Relaxed structures: Mn2FeSi

One point defect at a time was put into Mn2FeSi: Mn vacancy (next to 4 Fe and 4 Mn); Fe vacancy. The perfect cell has 32 atoms. Its lattice was held, and the atoms relaxed.

A neutral Mn vacancy (next to 4 Fe and 4 Mn) in Mn2FeSi (I4/mmm), 32-atom cell, spin-polarized, relaxed in PBEsol (doubtful):
{"group": "I4mm", "cell": {"a": 5.518, "c": 22.385}, "sites": [["Fe", "8c", 0.2496, 0.2496, 0.8751], ["Fe", "8c", 0.2496, 0.2496, 0.1241], ["Mn", "2a", 0, 0, 0.0616], ["Mn", "2a", 0, 0, 0.4405], ["Mn", "2a", 0, 0, 0.9429], ["Mn", "4b", 0, 0.5, 0.1862], ["Mn", "4b", 0, 0.5, 0.3113], ["Mn", "8c", 0.2426, 0.2426, 0.5017], ["Mn", "8c", 0.2497, 0.2497, 0.2493], ["Si", "2a", 0, 0, 0.1831], ["Si", "2a", 0, 0, 0.315], ["Si", "2a", 0, 0, 0.6835], ["Si", "2a", 0, 0, 0.815], ["Si", "4b", 0, 0.5, 0.0664], ["Si", "4b", 0, 0.5, 0.4338]]}

A neutral Fe vacancy in Mn2FeSi (I4/mmm), 32-atom cell, spin-polarized, relaxed in PBEsol (doubtful):
{"group": "I-42m", "cell": {"a": 5.518, "c": 22.385}, "sites": [["Fe", "2a", 0, 0, 0], ["Fe", "4c", 0, 0.5, 0], ["Fe", "4d", 0, 0.5, 0.25], ["Fe", "4e", 0, 0, 0.2511], ["Mn", "4e", 0, 0, 0.1198], ["Mn", "4e", 0, 0, 0.3732], ["Mn", "8h", 0, 0.5, 0.124], ["Mn", "8i", 0.2282, 0.2282, 0.558], ["Mn", "8i", 0.2447, 0.2447, 0.1858], ["Si", "8i", 0.2445, 0.2445, 0.4418], ["Si", "8i", 0.2476, 0.2476, 0.81]]}
